CoCuAl4 (R-3m)

CoCuAl4 was built from PtCuAl4 (R-3m; itself made from PtAl2 by substitution) by replacing Pt by Co.

How was it computed?
The geometry is from r2SCAN (our DFT code, 500 eV cutoff) under symmetry constraints. Values from the hybrid HSE06 (our DFT code) follow a separate relaxation.

Computing times, on virtual CPUs of a shared Intel Xeon server
Method | k-points | One run
r2SCAN (our DFT code) | 10×10×10 | 64 s on 1 CPU
MS0 (VASP) | 10×10×10 | not given
revTPSS (VASP) | 10×10×10 | not given
HSE06 (our DFT code) | 8×8×8 | 57 s on 4 CPUs
PBEsol+DMFT (w2dynamics) | 10×10×10 | not given
One run is the wall time to compute the 6-atom cell from scratch, at fixed geometry with those k-points, plus any analysis of its bands, orbitals and charges, which differs between methods. DMFT's k-points and times are for primitive cells, which can have fewer atoms, and one run covers its bands and all the iterations of its loop.

The properties listed below are for a state with no moment on Co. The plasma energy is the unscreened one, from the bands' slopes on the Fermi surface, which was sampled on a fine grid of its own, and not on the k-mesh. It is not the plasmon's energy, which is shifted by transitions between bands. Among metals that have been measured, Drude fits to optical data mostly come within 10% of such values for simple and noble metals. They are up to about 40% lower for transition metals and their compounds, and lower still for strongly correlated ones. The mean over directions is a root mean square. The resistivity is only the part that phonons cause in a perfect, ordered crystal, by the Boltzmann equation with harmonic phonons and no thermal expansion. In tests, half of 74 compounds measured 1.1 to 2 times r2SCAN's value, or 1.2 to 2.1 times PBEsol's, in part from their defects. A quarter measured more, carbides often several times as much, and a few about a third less than was computed. The mean over directions is the inverse of the mean conductivity, and is near a polycrystal's value. HSE06 tends to make a metal's bands too wide and its moments too large, so a GGA is often nearer to measurement.

Where are the atoms?
{"space_group": "R-3m (No. 166, hexagonal axes)", "abc_angstrom": [4.018, 4.018, 19.695], "angles": [90, 90, 120], "sites": [["Al", "6c", 0, 0, 0.3703], ["Al", "6c", 0, 0, 0.1212], ["Cu", "3b", 0, 0, 0.5], ["Co", "3a", 0, 0, 0]]}

What does the calculation predict?
Method | Formation energy (eV/atom) | Volume per atom (Å³) | Resistivity from phonons at 300 K (mean over directions), in μΩ cm | Drude plasma energy (mean over directions), in eV
r2SCAN | −0.225 | 15.30 | 9.67 | 6.31
HSE06 | −0.150 | 15.36 | n/a | n/a

It has no band gap in r2SCAN. It has none in HSE06 either. The force field EAM disagrees on the volume per atom, giving 16.91 Å³. Dynamical mean-field theory (PBEsol+DMFT in w2dynamics; U = 7.3 eV and J = 0.88 eV on Co d) describes the paramagnet at 600 K. Such results depend on U and J. The paramagnet is a Fermi liquid. It has a mass enhancement of 1.1 and no large unscreened d moment.

What is known of its stability?
At 0 K, r2SCAN finds no imaginary vibration in a supercell of 384 atoms.